Relaxed structures: MgZrNi2

In MgZrNi2, every Mg atom was replaced by Zn or Cd. Each began in the structure of MgZrNi2, and the atoms and the lattice relaxed within its symmetry.

MgZrNi2 (P4/mmm), relaxed in PBEsol (our DFT code):
{"group": "P4/mmm", "cell": {"a": 3.142, "c": 6.187}, "sites": [["Mg", "1a", 0, 0, 0], ["Ni", "2h", 0.5, 0.5, 0.2651], ["Zr", "1b", 0, 0, 0.5]]}

MgZrNi2 (P4/mmm), relaxed in LDA (VASP):
{"group": "P4/mmm", "cell": {"a": 3.111, "c": 6.113}, "sites": [["Mg", "1a", 0, 0, 0], ["Ni", "2h", 0.5, 0.5, 0.2631], ["Zr", "1b", 0, 0, 0.5]]}

MgZrNi2 (P4/mmm), relaxed in GAM (VASP):
{"group": "P4/mmm", "cell": {"a": 3.195, "c": 6.27}, "sites": [["Mg", "1a", 0, 0, 0], ["Ni", "2h", 0.5, 0.5, 0.2527], ["Zr", "1b", 0, 0, 0.5]]}

MgZrNi2 (P4/mmm), relaxed in TPSS (VASP):
{"group": "P4/mmm", "cell": {"a": 3.158, "c": 6.217}, "sites": [["Mg", "1a", 0, 0, 0], ["Ni", "2h", 0.5, 0.5, 0.2632], ["Zr", "1b", 0, 0, 0.5]]}

MgZrNi2 (P4/mmm), relaxed in HSE06 (our DFT code):
{"group": "P4/mmm", "cell": {"a": 3.159, "c": 6.248}, "sites": [["Mg", "1a", 0, 0, 0], ["Ni", "2h", 0.5, 0.5, 0.2667], ["Zr", "1b", 0, 0, 0.5]]}

ZnZrNi2 (P4/mmm), relaxed in PBEsol (our DFT code):
{"group": "P4/mmm", "cell": {"a": 3.055, "c": 5.889}, "sites": [["Ni", "2h", 0.5, 0.5, 0.2205], ["Zn", "1a", 0, 0, 0], ["Zr", "1b", 0, 0, 0.5]]}

ZnZrNi2 (P4/mmm), relaxed in LDA (VASP):
{"group": "P4/mmm", "cell": {"a": 3.012, "c": 5.874}, "sites": [["Ni", "2h", 0.5, 0.5, 0.2182], ["Zn", "1a", 0, 0, 0], ["Zr", "1b", 0, 0, 0.5]]}

ZnZrNi2 (P4/mmm), relaxed in TPSS (VASP):
{"group": "P4/mmm", "cell": {"a": 3.058, "c": 5.929}, "sites": [["Ni", "2h", 0.5, 0.5, 0.2201], ["Zn", "1a", 0, 0, 0], ["Zr", "1b", 0, 0, 0.5]]}

ZnZrNi2 (P4/mmm), relaxed in HSE06 (our DFT code):
{"group": "P4/mmm", "cell": {"a": 3.106, "c": 5.889}, "sites": [["Ni", "2h", 0.5, 0.5, 0.2294], ["Zn", "1a", 0, 0, 0], ["Zr", "1b", 0, 0, 0.5]]}

CdZrNi2 (P4/mmm), relaxed in PBEsol (our DFT code):
{"group": "P4/mmm", "cell": {"a": 3.167, "c": 6.123}, "sites": [["Cd", "1a", 0, 0, 0], ["Ni", "2h", 0.5, 0.5, 0.2638], ["Zr", "1b", 0, 0, 0.5]]}

CdZrNi2 (P4/mmm), relaxed in LDA (VASP):
{"group": "P4/mmm", "cell": {"a": 3.136, "c": 6.067}, "sites": [["Cd", "1a", 0, 0, 0], ["Ni", "2h", 0.5, 0.5, 0.263], ["Zr", "1b", 0, 0, 0.5]]}

CdZrNi2 (P4/mmm), relaxed in GAM (VASP):
{"group": "P4/mmm", "cell": {"a": 3.231, "c": 6.345}, "sites": [["Cd", "1a", 0, 0, 0], ["Ni", "2h", 0.5, 0.5, 0.2652], ["Zr", "1b", 0, 0, 0.5]]}

CdZrNi2 (P4/mmm), relaxed in TPSS (VASP):
{"group": "P4/mmm", "cell": {"a": 3.183, "c": 6.178}, "sites": [["Cd", "1a", 0, 0, 0], ["Ni", "2h", 0.5, 0.5, 0.2644], ["Zr", "1b", 0, 0, 0.5]]}

CdZrNi2 (P4/mmm), relaxed in HSE06 (our DFT code):
{"group": "P4/mmm", "cell": {"a": 3.186, "c": 6.248}, "sites": [["Cd", "1a", 0, 0, 0], ["Ni", "2h", 0.5, 0.5, 0.2723], ["Zr", "1b", 0, 0, 0.5]]}

ZnZrNi2 (P4/mmm), held on the lattice of MgZrNi2, relaxed in r2SCAN (our DFT code):
{"group": "P4/mmm", "cell": {"a": 3.156, "c": 6.225}, "sites": [["Ni", "2h", 0.5, 0.5, 0.2283], ["Zn", "1a", 0, 0, 0], ["Zr", "1b", 0, 0, 0.5]]}

ZnZrNi2 (P4/mmm), held on the lattice of MgZrNi2, relaxed in PBEsol (our DFT code):
{"group": "P4/mmm", "cell": {"a": 3.143, "c": 6.187}, "sites": [["Ni", "2h", 0.5, 0.5, 0.227], ["Zn", "1a", 0, 0, 0], ["Zr", "1b", 0, 0, 0.5]]}

ZnZrNi2 (P4/mmm), held on the lattice of MgZrNi2, relaxed in LDA (VASP):
{"group": "P4/mmm", "cell": {"a": 3.111, "c": 6.113}, "sites": [["Ni", "2h", 0.5, 0.5, 0.2228], ["Zn", "1a", 0, 0, 0], ["Zr", "1b", 0, 0, 0.5]]}

ZnZrNi2 (P4/mmm), held on the lattice of MgZrNi2, relaxed in TPSS (VASP):
{"group": "P4/mmm", "cell": {"a": 3.158, "c": 6.216}, "sites": [["Ni", "2h", 0.5, 0.5, 0.227], ["Zn", "1a", 0, 0, 0], ["Zr", "1b", 0, 0, 0.5]]}

ZnZrNi2 (P4/mmm), held on the lattice of MgZrNi2, relaxed in HSE06 (our DFT code):
{"group": "P4/mmm", "cell": {"a": 3.158, "c": 6.251}, "sites": [["Ni", "2h", 0.5, 0.5, 0.2429], ["Zn", "1a", 0, 0, 0], ["Zr", "1b", 0, 0, 0.5]]}
